Relaxed structures: Ti2Sn2Te3SSe4

Shear strain was applied to Ti2Sn2Te3SSe4 between [010] and [001]. The strain is the decrease of the right angle between them, in hundredths of a radian. Indices refer to the conventional cell of the ordered crystal (P1). Only the atoms relaxed in the strained cells.

Ti2Sn2Te3SSe4 (P1), relaxed in HSE06 (our DFT code):
12
Lattice="-6.9501 -0.0725 0.2507 1.6264 0.0352 6.5836 0.0926 8.7884 -0.0536" pbc="T T T"
Se -0.16 0.149 2.504
Te -3.802 2.042 2.598
Se -0.173 4.241 2.562
Te -3.675 6.732 2.575
Ti 0.738 2.19 3.374
Sn -2.582 4.359 3.435
S 0.609 2.107 5.631
Te 0.564 6.535 5.628
Se -2.718 4.482 5.998
Se -2.808 8.766 5.973
Sn 1.608 0.088 6.535
Ti -1.882 6.637 6.564

Ti2Sn2Te3SSe4 (P1), relaxed in optPBE-vdW (VASP):
12
Lattice="-6.9981 -0.0346 0.0289 1.8476 0.057 6.5945 0.0475 8.5602 -0.0093" pbc="T T T"
Te -3.739 1.95 2.37
Se -0.024 4.207 2.482
Te -3.677 6.678 2.501
Se -0.144 0.072 2.586
Ti 0.835 2.14 3.399
Sn -2.499 4.272 3.357
Te 0.745 6.292 5.595
S 0.758 2.185 5.689
Se -2.674 0.109 5.833
Se -2.65 4.317 5.981
Ti -1.743 6.497 6.477
Sn 1.815 0.119 6.56

Ti2Sn2Te3SSe4 (P1), +1.2% shear strain between [010] and [001], relaxed in HSE06 (our DFT code):
12
Lattice="-6.9503 -0.1169 0.2533 1.6245 0.0473 6.5855 0.1449 8.7914 -0.0552" pbc="T T T"
Se -0.155 0.157 2.505
Te -3.78 2.021 2.606
Se -0.155 4.24 2.555
Te -3.654 6.711 2.576
Ti 0.755 2.194 3.373
Sn -2.561 4.34 3.439
S 0.605 2.116 5.628
Te 0.613 6.544 5.637
Se -2.675 4.471 6.002
Se -2.766 8.747 5.967
Sn 1.602 0.098 6.538
Ti -1.837 6.625 6.569

Ti2Sn2Te3SSe4 (P1), +1.2% shear strain between [010] and [001], relaxed in PBEsol (our DFT code):
12
Lattice="-6.8154 -0.0408 0.0049 1.821 0.0628 6.3773 0.0542 8.333 -0.0021" pbc="T T T"
Te -3.622 1.869 2.268
Se 0.002 4.126 2.361
Te -3.525 6.557 2.411
Se -0.074 8.337 2.536
Ti 0.797 2.082 3.294
Sn -2.421 4.162 3.255
Te 0.781 6.106 5.325
S 0.698 2.155 5.548
Se -2.567 0.175 5.644
Se -2.573 4.159 5.835
Ti -1.668 6.331 6.206
Sn 1.776 0.115 6.344

Ti2Sn2Te3SSe4 (P1), +1.2% shear strain between [010] and [001], relaxed in r2SCAN (our DFT code):
12
Lattice="-6.9509 -0.0963 0.1354 1.7357 0.0601 6.577 0.1212 8.6513 -0.0288" pbc="T T T"
Se -0.15 0.13 2.523
Te -3.722 1.977 2.491
Se -0.089 4.214 2.517
Te -3.645 6.647 2.539
Ti 0.806 2.166 3.372
Sn -2.506 4.283 3.393
S 0.683 2.14 5.644
Te 0.713 6.42 5.624
Se -2.791 0.019 5.913
Se -2.624 4.374 5.962
Sn 1.71 0.122 6.537
Ti -1.757 6.536 6.514

Ti2Sn2Te3SSe4 (P1), +1.2% shear strain between [010] and [001], relaxed in optPBE-vdW (VASP):
12
Lattice="-6.9985 -0.0757 0.0288 1.8482 0.0683 6.5943 0.0976 8.5604 -0.0089" pbc="T T T"
Te -3.717 1.929 2.371
Se -0.004 4.206 2.476
Te -3.654 6.657 2.502
Se -0.143 0.08 2.588
Ti 0.854 2.143 3.396
Sn -2.477 4.253 3.358
Te 0.791 6.3 5.602
S 0.759 2.194 5.686
Se -2.68 0.09 5.828
Se -2.611 4.302 5.982
Ti -1.7 6.483 6.479
Sn 1.812 0.129 6.562

Ti2Sn2Te3SSe4 (P1), +2.4% shear strain between [010] and [001], relaxed in HSE06 (our DFT code):
12
Lattice="-6.9507 -0.1601 0.2536 1.625 0.0589 6.5854 0.1958 8.792 -0.057" pbc="T T T"
Se -0.149 0.163 2.506
Se -0.137 4.237 2.545
Te -3.758 2 2.61
Te -3.634 6.691 2.575
Ti 0.774 2.198 3.37
Sn -2.539 4.322 3.44
S 0.602 2.124 5.624
Te 0.661 6.551 5.643
Se -2.633 4.456 6.003
Se -2.722 8.726 5.958
Sn 1.598 0.108 6.539
Ti -1.791 6.61 6.571

Ti2Sn2Te3SSe4 (P1), +2.4% shear strain between [010] and [001], relaxed in PBEsol (our DFT code):
12
Lattice="-6.8154 -0.0818 0.0049 1.8213 0.0738 6.3773 0.1041 8.3331 -0.0022" pbc="T T T"
Te -3.598 1.848 2.263
Se 0.023 4.124 2.354
Te -3.51 6.534 2.415
Se -0.029 8.349 2.539
Ti 0.819 2.085 3.289
Sn -2.397 4.141 3.254
Te 0.827 6.111 5.341
S 0.697 2.163 5.542
Se -2.572 0.156 5.637
Se -2.527 4.142 5.834
Ti -1.627 6.316 6.212
Sn 1.774 0.126 6.347

Ti2Sn2Te3SSe4 (P1), +2.4% shear strain between [010] and [001], relaxed in r2SCAN (our DFT code):
12
Lattice="-6.9512 -0.1388 0.1355 1.7361 0.0715 6.577 0.1721 8.6517 -0.0298" pbc="T T T"
Se -0.145 0.137 2.524
Te -3.7 1.956 2.494
Se -0.07 4.213 2.509
Te -3.623 6.626 2.538
Ti 0.824 2.169 3.369
Sn -2.484 4.264 3.394
S 0.681 2.147 5.64
Te 0.761 6.426 5.63
Se -2.797 -0.001 5.907
Se -2.583 4.361 5.964
Sn 1.707 0.131 6.538
Ti -1.712 6.522 6.516

Ti2Sn2Te3SSe4 (P1), +2.4% shear strain between [010] and [001], relaxed in optPBE-vdW (VASP):
12
Lattice="-6.9987 -0.1178 0.0289 1.8486 0.0796 6.5943 0.1488 8.5607 -0.0092" pbc="T T T"
Te -3.695 1.907 2.372
Se 0.017 4.205 2.471
Te -3.633 6.636 2.503
Se -0.142 0.087 2.589
Ti 0.873 2.146 3.393
Sn -2.454 4.234 3.36
Te 0.839 6.306 5.609
S 0.76 2.202 5.681
Se -2.685 0.07 5.821
Se -2.572 4.288 5.983
Ti -1.656 6.468 6.482
Sn 1.81 0.139 6.565

Ti2Sn2Te3SSe4 (P1), +3.6% shear strain between [010] and [001], relaxed in HSE06 (our DFT code):
12
Lattice="-6.9511 -0.2034 0.2539 1.6254 0.0705 6.5854 0.2466 8.7925 -0.0589" pbc="T T T"
Se -0.144 0.17 2.507
Se -0.119 4.235 2.536
Te -3.736 1.979 2.614
Te -3.613 6.669 2.574
Ti 0.792 2.201 3.367
Sn -2.517 4.303 3.441
S 0.599 2.131 5.62
Te 0.711 6.557 5.649
Se -2.677 8.705 5.948
Se -2.591 4.443 6.004
Sn 1.596 0.118 6.541
Ti -1.745 6.596 6.573

Ti2Sn2Te3SSe4 (P1), +3.6% shear strain between [010] and [001], relaxed in PBEsol (our DFT code):
12
Lattice="-6.8154 -0.1228 0.0049 1.8216 0.0848 6.3773 0.154 8.3331 -0.0022" pbc="T T T"
Te -3.573 1.826 2.26
Se 0.044 4.123 2.347
Te -3.494 6.511 2.419
Se -0.136 0.026 2.543
Ti 0.841 2.088 3.285
Sn -2.374 4.122 3.253
Te 0.874 6.117 5.353
S 0.696 2.169 5.537
Se -2.577 0.137 5.63
Se -2.486 4.128 5.833
Ti -1.584 6.303 6.217
Sn 1.773 0.136 6.35

Ti2Sn2Te3SSe4 (P1), +3.6% shear strain between [010] and [001], relaxed in r2SCAN (our DFT code):
12
Lattice="-6.9515 -0.1814 0.1357 1.7366 0.0829 6.5769 0.2229 8.6521 -0.0308" pbc="T T T"
Se -0.142 0.144 2.525
Te -3.679 1.935 2.497
Se -0.051 4.211 2.502
Te -3.6 6.605 2.538
Ti 0.842 2.172 3.367
Sn -2.462 4.245 3.396
S 0.679 2.154 5.636
Te 0.81 6.433 5.635
Se -2.803 -0.021 5.901
Se -2.543 4.348 5.965
Sn 1.704 0.14 6.54
Ti -1.666 6.507 6.517

Ti2Sn2Te3SSe4 (P1), +3.6% shear strain between [010] and [001], relaxed in optPBE-vdW (VASP):
12
Lattice="-6.9989 -0.1599 0.0289 1.849 0.0909 6.5943 0.2 8.561 -0.0094" pbc="T T T"
Te -3.674 1.887 2.373
Se 0.037 4.203 2.465
Te -3.606 6.617 2.503
Se -0.14 0.094 2.592
Ti 0.891 2.147 3.39
Sn -2.431 4.214 3.361
Te 0.886 6.313 5.613
S 0.761 2.21 5.678
Se -2.691 0.05 5.817
Se -2.533 4.275 5.984
Ti -1.611 6.454 6.484
Sn 1.807 0.148 6.567
